Computed properties of Pb3SnS2Se2 (P4/mmm)

The starting structure is that of PbS (Fm-3m), with 1/4 of the Pb replaced by Sn and 1/2 of the S replaced by Se in one ordered arrangement.

Structure relaxed by r2SCAN in the program VASP. Relaxed separately: PBEsol (VASP) and the machine-learned potential PET-OMat-S.

Computing times, on virtual CPUs of a shared AMD EPYC server
Method | k-points | One run
r2SCAN (VASP) | 6×6×2 | not given
r2SCAN (GPAW) | 6×6×2 | 4.1 min on 2 CPUs
PBEsol (VASP) | 6×6×2 | not given
rSCAN (VASP) | 6×6×2 | not given
PET-OMat-S | n/a | under 1 s on 1 CPU
One run is the wall time to compute the 8-atom cell from scratch, at fixed geometry with those k-points, plus any analysis of its bands, orbitals and charges, which differs between methods.

The formation energy's elemental references include the S8 molecule.

The crystal is tetragonal (P4/mmm). Its primitive cell in JSON:
{"lattice_angstrom": [[4.2627, 0.0, 0.0], [0.0, 4.2627, 0.0], [0.0, 0.0, 12.1257]], "species": ["S", "S", "Se", "Se", "Sn", "Pb", "Pb", "Pb"], "fractional": [[0.5, 0.5, 0.2549], [0.5, 0.5, 0.7451], [0.0, 0.0, 0.0], [0.0, 0.0, 0.5], [0.5, 0.5, 0.5], [0.0, 0.0, 0.7486], [0.5, 0.5, 0.0], [0.0, 0.0, 0.2514]]}

Sn has 2 S at 2.97 and 4 Se at 3.01 Å.

Property | r2SCAN | PBEsol | PET-OMat-S
Formation energy (eV/atom) | −0.594 | −0.508 | −0.514
Volume per atom (Å³) | 27.54 | 26.55 | 28.10
Bulk modulus (GPa) | n/a | 57 | 49
Shear modulus (GPa) | n/a | 30 | 24
Debye temperature from elasticity (K) | n/a | 222 | 199
Highest TO phonon at Γ (cm⁻¹) | n/a | 178 | 178

It has no band gap in r2SCAN.

The polar vibrations of monochalcogenides of Ge, Sn or Pb are sensitive to the pseudopotential, the basis and, with a narrow gap or none, the k-mesh. Under one functional, two programs can differ on them by tens of cm⁻¹, and even on whether the cell is stable, so a difference between methods needn't come from the functional. At 0 K, PBEsol finds it unstable, with imaginary vibration at the zone centre (down to 72i cm⁻¹).